Relaxed structures: MnAuO3

Films of MnAuO3 with (100) faces were cut to different thicknesses. Each has the bulk's composition, and bare surfaces. Indices refer to the conventional cell of the ordered crystal (P21/m). The in-plane lattice was held at the bulk's, and all atoms relaxed.

MnAuO3 (P21/m), spin-polarized, not the ground state, relaxed in PBEsol:
{"group": "P2_1/m", "cell": {"a": 4.468, "b": 5.839, "c": 4.922, "beta": 97.01}, "sites": [["Au", "2a", 0, 0, 0], ["Mn", "2e", 0.466, 0.75, 0.535], ["O", "2e", 0.2569, 0.75, 0.8742], ["O", "4f", 0.2666, 0.0043, 0.3538]]}

The (100) surface of MnAuO3 (P21/m), 4.4 Å film, spin-polarized, not the ground state, relaxed in r2SCAN:
10
Lattice="5.9056 0 0 0 4.9316 0 0 0 17.1367" pbc="T T F"
O 1.476 0.135 7.426
O 2.986 2.663 7.576
O 5.872 2.663 7.576
Mn 1.476 1.907 8.492
Mn 4.429 1.928 8.645
Au 0 4.383 8.568
Au 2.953 4.383 8.568
O 0.033 1.172 9.56
O 2.92 1.172 9.56
O 4.429 3.7 9.711

The (100) surface of MnAuO3 (P21/m), 4.4 Å film, spin-polarized, not the ground state, relaxed in PBEsol:
10
Lattice="5.8383 0 0 0 4.9202 0 0 0 17.1367" pbc="T T F"
O 1.46 0.143 7.406
O 2.951 2.654 7.572
O 5.806 2.654 7.572
Mn 1.46 1.903 8.492
Mn 4.379 1.923 8.644
Au 0 4.373 8.568
Au 2.919 4.373 8.568
O 0.032 1.172 9.565
O 2.887 1.172 9.565
O 4.379 3.683 9.731

The (100) surface of MnAuO3 (P21/m), 8.9 Å film, spin-polarized, not the ground state, relaxed in r2SCAN:
20
Lattice="5.9056 0 0 0 4.9316 0 0 0 21.5745" pbc="T T F"
O 1.476 0.265 7.36
O 0.059 2.85 7.407
O 2.894 2.85 7.407
Mn 1.476 2.071 8.119
Au 2.954 4.469 8.491
Au 5.904 4.469 8.491
O 0.151 1.26 9.594
O 2.801 1.26 9.594
O 4.429 3.833 9.68
Mn 4.429 1.977 10.478
Mn 1.476 1.31 11.096
O 1.476 4.386 11.895
O 3.104 2.027 11.981
O 5.754 2.027 11.981
Au 0.001 3.749 13.084
Au 2.952 3.749 13.084
Mn 4.429 1.216 13.456
O 3.012 0.437 14.168
O 5.847 0.437 14.168
O 4.429 3.022 14.214

The (100) surface of MnAuO3 (P21/m), 8.9 Å film, spin-polarized, not the ground state, relaxed in PBEsol (doubtful):
20
Lattice="5.8383 0 0 0 4.9202 0 0 0 21.5745" pbc="T T F"
O 0.072 2.747 7.322
O 2.848 2.747 7.322
O 1.46 0.328 7.365
Mn 1.46 2.029 7.923
Au 0.002 4.362 8.537
Au 2.917 4.362 8.537
O 0.095 1.201 9.644
O 2.824 1.201 9.644
O 4.379 3.618 9.732
Mn 4.379 1.867 10.591
Mn 1.46 1.412 10.983
O 1.46 4.582 11.843
O 3.014 2.079 11.931
O 5.743 2.079 11.931
Au 2.921 3.837 13.038
Au 5.836 3.837 13.038
Mn 4.379 1.25 13.651
O 4.379 2.952 14.21
O 2.991 0.533 14.252
O 5.767 0.533 14.252

The (100) surface of MnAuO3 (P21/m), 13.3 Å film, spin-polarized, not the ground state, relaxed in r2SCAN:
30
Lattice="5.9056 0 0 0 4.9316 0 0 0 26.0124" pbc="T T F"
O 0.034 2.877 7.135
O 2.919 2.877 7.135
O 1.476 0.325 7.314
Mn 1.476 2.076 7.391
Au 0.005 4.367 8.525
Au 2.948 4.367 8.525
O 4.429 3.568 9.643
O 0.041 1.099 9.705
O 2.911 1.099 9.705
Mn 4.429 1.832 10.631
Mn 1.476 1.481 10.929
O 2.988 2.237 11.827
O 5.87 2.237 11.827
O 1.476 4.569 11.877
Au 0 3.835 13.006
Au 2.953 3.835 13.006
O 4.429 3.102 14.135
O 0.036 0.502 14.185
O 2.917 0.502 14.185
Mn 4.429 1.257 15.083
Mn 1.476 0.907 15.382
O 2.994 1.639 16.308
O 5.864 1.639 16.308
O 1.476 4.102 16.369
Au 2.957 3.303 17.487
Au 5.901 3.303 17.487
Mn 4.429 0.662 18.621
O 4.429 2.414 18.698
O 2.986 4.793 18.877
O 5.872 4.793 18.877

The (100) surface of MnAuO3 (P21/m), 13.3 Å film, spin-polarized, not the ground state, relaxed in PBEsol:
30
Lattice="5.8383 0 0 0 4.9202 0 0 0 26.0124" pbc="T T F"
O 0.028 2.869 7.143
O 2.891 2.869 7.143
O 1.46 0.338 7.326
Mn 1.46 2.078 7.441
Au 0.004 4.345 8.537
Au 2.915 4.345 8.537
O 0.034 1.083 9.721
O 2.886 1.083 9.721
O 4.379 3.51 9.667
Mn 4.379 1.839 10.627
Mn 1.46 1.464 10.939
O 2.956 2.225 11.828
O 5.802 2.225 11.828
O 1.46 4.574 11.859
Au 0 3.826 13.006
Au 2.919 3.826 13.006
O 0.036 0.507 14.185
O 2.883 0.507 14.185
O 4.379 3.079 14.153
Mn 4.379 1.268 15.074
Mn 1.46 0.893 15.386
O 2.953 1.65 16.291
O 5.805 1.65 16.291
O 1.46 4.142 16.345
Au 2.923 3.307 17.475
Au 5.834 3.307 17.475
Mn 4.379 0.654 18.571
O 4.379 2.394 18.686
O 2.947 4.784 18.869
O 5.811 4.784 18.869

The (100) surface of MnAuO3 (P21/m), 17.8 Å film, spin-polarized, not the ground state, relaxed in r2SCAN:
40
Lattice="5.9056 0 0 0 4.9316 0 0 0 30.4502" pbc="T T F"
O 0.035 2.864 7.152
O 2.917 2.864 7.152
O 1.476 0.32 7.319
Mn 1.476 2.072 7.439
Au 0.004 4.367 8.527
Au 2.949 4.367 8.527
O 4.429 3.578 9.65
O 0.043 1.107 9.698
O 2.909 1.107 9.698
Mn 4.429 1.835 10.629
Mn 1.476 1.484 10.928
O 2.988 2.241 11.825
O 5.871 2.241 11.825
O 1.476 4.573 11.877
Au 0 3.837 13.004
Au 2.953 3.837 13.004
O 4.429 3.103 14.125
O 0.029 0.501 14.184
O 2.923 0.501 14.184
Mn 4.429 1.265 15.086
Mn 1.476 0.926 15.364
O 2.982 1.689 16.267
O 5.876 1.689 16.267
O 1.476 4.019 16.325
Au 0 3.285 17.446
Au 2.953 3.285 17.446
O 4.429 2.549 18.573
O 0.035 4.881 18.626
O 2.918 4.881 18.626
Mn 4.429 0.707 19.522
Mn 1.476 0.355 19.821
O 2.996 1.083 20.752
O 5.862 1.083 20.752
O 1.476 3.544 20.8
Au 2.957 2.755 21.924
Au 5.902 2.755 21.924
Mn 4.429 0.119 23.011
O 4.429 1.87 23.131
O 2.988 4.258 23.298
O 5.87 4.258 23.298

The (100) surface of MnAuO3 (P21/m), 17.8 Å film, spin-polarized, not the ground state, relaxed in PBEsol:
40
Lattice="5.8383 0 0 0 4.9202 0 0 0 30.4502" pbc="T T F"
O 0.029 2.869 7.15
O 2.89 2.869 7.15
O 1.46 0.341 7.327
Mn 1.46 2.081 7.46
Au 0.004 4.351 8.536
Au 2.916 4.351 8.536
O 0.034 1.087 9.719
O 2.885 1.087 9.719
O 4.379 3.517 9.664
Mn 4.379 1.842 10.629
Mn 1.46 1.468 10.938
O 2.954 2.233 11.825
O 5.804 2.233 11.825
O 1.46 4.58 11.863
Au 0 3.829 13.008
Au 2.919 3.829 13.008
O 4.379 3.08 14.149
O 0.028 0.51 14.182
O 2.891 0.51 14.182
Mn 4.379 1.28 15.077
Mn 1.46 0.906 15.373
O 2.947 1.675 16.268
O 5.81 1.675 16.268
O 1.46 4.026 16.301
Au 0 3.277 17.442
Au 2.919 3.277 17.442
O 4.379 2.526 18.587
O 0.034 4.873 18.625
O 2.885 4.873 18.625
Mn 4.379 0.718 19.512
Mn 1.46 0.344 19.821
O 2.953 1.098 20.731
O 5.804 1.098 20.731
O 1.46 3.589 20.786
Au 2.923 2.755 21.914
Au 5.835 2.755 21.914
Mn 4.379 0.105 22.99
O 4.379 1.845 23.123
O 2.948 4.237 23.3
O 5.809 4.237 23.3
